Relaxed structures: Al2PAs

One point defect at a time was put into Al2PAs: Al vacancy (next to 3 As and 1 P); P vacancy; Al-on-As antisite. The perfect cell has 32 atoms. Its lattice was held, and the atoms relaxed.

A neutral Al vacancy (next to 3 As and 1 P) in Al2PAs (Pca21), 32-atom cell, relaxed in r2SCAN:
31
Lattice="-6.8399 0 6.8386 6.8399 0 6.8386 0 6.8452 6.8386" pbc="T T T"
P -0.963 0.713 2.454
As 1.095 2.597 4.186
Al 2.414 0.516 4.508
Al -1.046 2.737 5.667
P 4.428 0.677 5.836
P -2.477 0.788 5.919
As 2.435 2.636 7.712
As -0.977 4.167 7.761
Al 1.058 0.516 7.983
Al -5.798 0.578 7.966
As -4.731 2.863 8.243
Al 4.57 2.76 9.131
Al -2.351 2.759 9.179
Al 1.133 4.059 9.164
P -1.001 0.71 9.28
P 2.465 6.089 9.261
As -2.435 4.24 11.192
As 4.336 4.175 11.24
Al 2.425 0.591 11.287
As 0.982 2.659 11.268
Al -1.07 6.321 11.387
Al -4.552 4.12 12.48
Al -1.158 2.728 12.582
P -5.831 6.164 12.675
P 0.957 6.155 12.717
Al 2.212 4.11 12.763
As -0.897 4.145 14.577
Al -2.332 6.198 14.745
Al 4.466 6.299 14.776
P 2.525 6.132 16.126
Al -1.018 6.225 18.159

A neutral Al vacancy (next to 3 As and 1 P) in Al2PAs (Pca21), 32-atom cell, relaxed in PBEsol:
31
Lattice="-6.8054 0 6.8035 6.8054 0 6.8035 0 6.8116 6.8035" pbc="T T T"
P -0.96 0.706 2.449
As 1.066 2.598 4.099
Al 2.402 0.535 4.475
Al -1.025 2.72 5.617
P 4.388 0.687 5.827
P -2.491 0.809 5.914
As 2.444 2.605 7.666
As -0.956 4.166 7.693
Al -5.766 0.59 7.914
Al 1.059 0.506 7.951
As -4.739 2.894 8.212
Al -2.348 2.745 9.12
Al 4.557 2.751 9.084
Al 1.127 4.046 9.123
P -0.985 0.726 9.246
P 2.475 6.057 9.217
As -2.426 4.227 11.131
Al 2.426 0.563 11.201
As 0.966 2.618 11.196
As 4.289 4.177 11.168
Al -1.072 6.301 11.34
Al -4.541 4.091 12.419
Al -1.146 2.72 12.55
P -5.812 6.129 12.623
Al 2.21 4.086 12.697
P 0.942 6.125 12.654
As -0.787 4.138 14.538
Al -2.3 6.15 14.664
Al 4.41 6.254 14.705
P 2.476 5.988 16.053
Al -1.013 6.202 18.071

A neutral Al vacancy (next to 3 As and 1 P) in Al2PAs (Pca21), 32-atom cell, relaxed in HSE06:
31
Lattice="-6.8221 0 6.822 6.8221 0 6.822 0 6.8276 6.822" pbc="T T T"
P -0.977 0.714 2.448
As 1.146 2.609 4.073
Al 2.427 0.51 4.477
Al -1.052 2.747 5.614
P 4.414 0.673 5.83
P -2.473 0.804 5.912
As 2.428 2.627 7.671
As -0.965 4.152 7.722
Al -5.797 0.546 7.952
Al 1.059 0.511 7.977
As -4.748 2.824 8.331
Al 4.545 2.764 9.092
Al 1.132 4.035 9.148
Al -2.325 2.742 9.158
P 2.464 6.055 9.237
P -0.992 0.707 9.269
As -2.409 4.239 11.155
As 4.291 4.181 11.205
Al 2.43 0.587 11.252
As 0.984 2.646 11.261
Al -1.071 6.321 11.36
Al -4.522 4.116 12.434
Al -1.158 2.718 12.566
P -5.812 6.143 12.642
P 0.949 6.17 12.685
Al 2.173 4.119 12.776
As -0.875 4.154 14.544
Al -2.325 6.185 14.707
Al 4.438 6.272 14.744
P 2.505 6.077 16.102
Al -1.015 6.206 18.12

A neutral P vacancy in Al2PAs (Pca21), 32-atom cell, spin-polarized, relaxed in r2SCAN:
31
Lattice="-6.8399 0 6.8386 6.8399 0 6.8386 0 6.8452 6.8386" pbc="T T T"
P -1.155 0.722 2.533
As 0.998 2.637 4.344
Al 2.52 0.495 4.583
Al -1.191 2.668 5.696
P 4.589 0.631 5.809
P -2.596 0.646 5.86
As -0.827 4.249 7.636
As 2.464 2.687 7.679
As -4.337 2.767 7.805
Al 1.044 0.605 7.891
Al -5.768 1.151 8.889
P -1.016 0.749 9.146
Al -2.19 2.835 9.059
Al 4.437 2.771 9.191
Al 1.122 4.006 9.187
P 2.381 6.123 9.294
As -2.371 4.132 11.135
As 0.979 2.476 11.244
As 4.37 4.21 11.206
Al -1.117 6.245 11.408
Al 2.108 0.09 11.508
Al 2.246 4.051 12.537
Al -4.473 4.259 12.474
Al -1.085 2.743 12.596
P 0.974 6.132 12.672
As -1.003 4.176 14.653
Al 4.515 6.227 14.715
Al -2.454 6.261 14.736
Al 1.114 4.229 16.004
P 2.461 6.173 16.064
Al -0.88 6.243 17.997

A neutral P vacancy in Al2PAs (Pca21), 32-atom cell, spin-polarized, relaxed in PBEsol (doubtful):
31
Lattice="-6.8054 0 6.8035 6.8054 0 6.8035 0 6.8116 6.8035" pbc="T T T"
P -1.159 0.712 2.522
As 0.986 2.607 4.327
Al 2.531 0.5 4.564
Al -1.203 2.622 5.667
P -2.62 0.638 5.846
P 4.595 0.613 5.777
As -0.771 4.251 7.549
As 2.479 2.648 7.603
As -4.295 2.743 7.742
Al 1.012 0.611 7.84
Al -5.742 1.141 8.835
Al -2.151 2.832 8.995
P -1.004 0.742 9.128
Al 1.128 3.967 9.146
Al 4.416 2.757 9.156
P 2.373 6.071 9.267
As -2.413 4.134 11.059
As 4.353 4.225 11.144
As 0.943 2.454 11.169
Al -1.117 6.212 11.348
Al 2.084 0.104 11.44
Al -1.114 2.743 12.539
Al 2.223 4.048 12.465
Al -4.509 4.287 12.45
P 0.953 6.107 12.609
As -0.977 4.17 14.573
Al 4.479 6.175 14.627
Al -2.453 6.214 14.678
Al 1.116 4.211 15.946
P 2.458 6.157 15.979
Al -0.77 6.187 17.936

A neutral P vacancy in Al2PAs (Pca21), 32-atom cell, spin-polarized, relaxed in HSE06:
31
Lattice="-6.8221 0 6.822 6.8221 0 6.822 0 6.8276 6.822" pbc="T T T"
P -1.154 0.721 2.53
As 0.989 2.624 4.332
Al 2.519 0.494 4.578
Al -1.197 2.654 5.678
P 4.578 0.631 5.802
P -2.597 0.645 5.852
As 2.467 2.675 7.645
As -0.809 4.245 7.602
As -4.315 2.748 7.774
Al 1.038 0.604 7.874
Al -5.754 1.14 8.858
Al -2.174 2.829 9.032
P -1.009 0.747 9.133
Al 4.427 2.767 9.17
Al 1.125 3.986 9.169
P 2.377 6.099 9.282
As -2.382 4.131 11.099
As 0.967 2.46 11.21
As 4.355 4.214 11.175
Al -1.114 6.23 11.382
Al 2.105 0.094 11.48
Al -4.483 4.265 12.447
Al 2.232 4.045 12.502
Al -1.094 2.743 12.565
P 0.966 6.117 12.646
As -0.99 4.172 14.615
Al -2.449 6.242 14.708
Al 4.499 6.204 14.682
Al 1.123 4.212 15.965
P 2.459 6.156 16.03
Al -0.859 6.228 17.968

A neutral Al-on-As antisite in Al2PAs (Pca21), 32-atom cell, relaxed in r2SCAN:
32
Lattice="-6.8399 0 6.8386 6.8399 0 6.8386 0 6.8452 6.8386" pbc="T T T"
P -1.084 0.688 2.483
As 1.011 2.667 4.22
Al 2.391 0.62 4.45
Al -1.077 2.844 5.708
P 4.416 0.687 5.838
P -2.607 0.89 6.039
Al -4.123 2.293 7.55
As 2.457 2.667 7.795
As -0.973 4.149 7.843
Al -5.94 0.529 7.926
Al 1.068 0.599 7.952
Al 4.55 2.769 9.171
Al 1.132 4.083 9.212
P -0.902 0.709 9.335
Al -2.285 2.724 9.323
P 2.402 6.133 9.268
As 4.331 4.217 11.198
As 0.994 2.696 11.302
As -2.43 4.244 11.305
Al 2.285 0.549 11.363
Al -1.14 6.359 11.424
Al -1.107 2.734 12.631
Al -4.561 4.054 12.561
Al 2.232 4.281 12.684
P -5.895 6.038 12.699
P 0.913 6.29 12.67
As -0.905 4.174 14.635
Al 4.447 6.217 14.752
Al -2.343 6.26 14.874
Al 1.304 4.037 15.778
P 2.462 6.109 16.092
Al -1.026 6.213 18.173

A neutral Al-on-As antisite in Al2PAs (Pca21), 32-atom cell, relaxed in PBEsol:
32
Lattice="-6.8054 0 6.8035 6.8054 0 6.8035 0 6.8116 6.8035" pbc="T T T"
P -1.092 0.683 2.468
As 0.982 2.635 4.159
Al 2.403 0.63 4.409
Al -1.076 2.826 5.661
P 4.387 0.684 5.817
P -2.584 0.884 6.007
Al -4.098 2.254 7.49
As 2.46 2.641 7.744
As -0.965 4.119 7.798
Al -5.948 0.539 7.875
Al 1.063 0.599 7.918
Al 4.533 2.763 9.122
Al 1.133 4.066 9.178
P 2.393 6.116 9.207
P -0.877 0.73 9.314
Al -2.297 2.695 9.293
As 4.27 4.22 11.126
As -2.428 4.228 11.243
Al 2.284 0.535 11.318
As 1.004 2.68 11.266
Al -1.124 6.322 11.357
Al -4.553 4.02 12.493
Al -1.096 2.708 12.579
P 0.908 6.28 12.605
Al 2.226 4.292 12.666
P -5.881 5.989 12.657
As -0.88 4.184 14.546
Al 4.406 6.163 14.66
Al -2.322 6.244 14.8
Al 1.319 4.017 15.684
P 2.461 6.072 16.031
Al -1.012 6.17 18.075

A neutral Al-on-As antisite in Al2PAs (Pca21), 32-atom cell, relaxed in HSE06:
32
Lattice="-6.8221 0 6.822 6.8221 0 6.822 0 6.8276 6.822" pbc="T T T"
P -1.084 0.689 2.479
As 1.004 2.652 4.186
Al 2.392 0.615 4.433
Al -1.074 2.839 5.682
P 4.402 0.685 5.826
P -2.597 0.892 6.025
Al -4.109 2.267 7.537
As 2.46 2.653 7.767
As -0.964 4.135 7.818
Al -5.936 0.527 7.907
Al 1.068 0.599 7.938
Al 4.541 2.767 9.149
Al 1.137 4.068 9.191
P 2.4 6.116 9.242
P -0.889 0.715 9.323
Al -2.28 2.713 9.305
As 4.298 4.215 11.169
Al 2.282 0.542 11.344
As 0.994 2.685 11.281
As -2.429 4.238 11.273
Al -1.135 6.344 11.395
Al -4.556 4.037 12.526
Al -1.107 2.723 12.6
P 0.907 6.282 12.642
Al 2.216 4.276 12.676
P -5.886 6.014 12.677
As -0.898 4.176 14.59
Al 4.436 6.195 14.711
Al -2.334 6.253 14.84
Al 1.3 4.045 15.734
P 2.466 6.094 16.061
Al -1.023 6.193 18.13
